Computed properties of BaCaAg2Si2 (Pmm2)

BaCaAg2Si2 was derived from BaCaAu2Si2 (Pmm2; itself made from BaSi2 by substitution) by replacing Au by Ag.

Method
We optimised the atoms and lattice with plane-wave PBEsol in GPAW, keeping the symmetry. For comparison we relaxed it with the machine-learned potential PET-MAD-S 1.6.

Computing times, on virtual CPUs of a shared server
Method | k-points | One run
PBEsol (GPAW) | 10×9×6 | 2.1 min on 6 CPUs
PET-MAD-S 1.6 | n/a | under 1 s on 1 CPU
One run is the wall time to compute the 6-atom cell from scratch, at fixed geometry with those k-points, plus any analysis of its bands, orbitals and charges, which differs between methods.

The density of states is a broadened average over interpolated bands, and can be 20% or more from the value at the Fermi level itself.

Structure
data_BaCaAg2Si2
_symmetry_space_group_name_H-M 'Pmm2'
_symmetry_Int_Tables_number 25
_cell_length_a 4.349
_cell_length_b 4.475
_cell_length_c 7.581
_cell_angle_alpha 90
_cell_angle_beta 90
_cell_angle_gamma 90
loop_
_atom_site_label
_atom_site_fract_x
_atom_site_fract_y
_atom_site_fract_z
Si1 0.5 0.5 0.8408
Si2 0 0.5 0.3207
Ca1 0 0 0.0058
Ba1 0.5 0 0.4988
Ag1 0 0.5 0.6739
Ag2 0.5 0.5 0.16

Properties
Formation energy (eV/atom): PBEsol gives −0.299, PET-MAD-S 1.6 gives −0.329
Volume per atom (Å³): PBEsol gives 24.59, PET-MAD-S 1.6 gives 25.43
Bulk modulus (GPa): PET-MAD-S 1.6 gives 51
Density of states at E_F (states/eV per atom): PBEsol gives 0.62

It has no band gap in PBEsol.

Stability
At 0 K, PET-MAD-S 1.6 finds no imaginary vibration in a supercell of 24 atoms.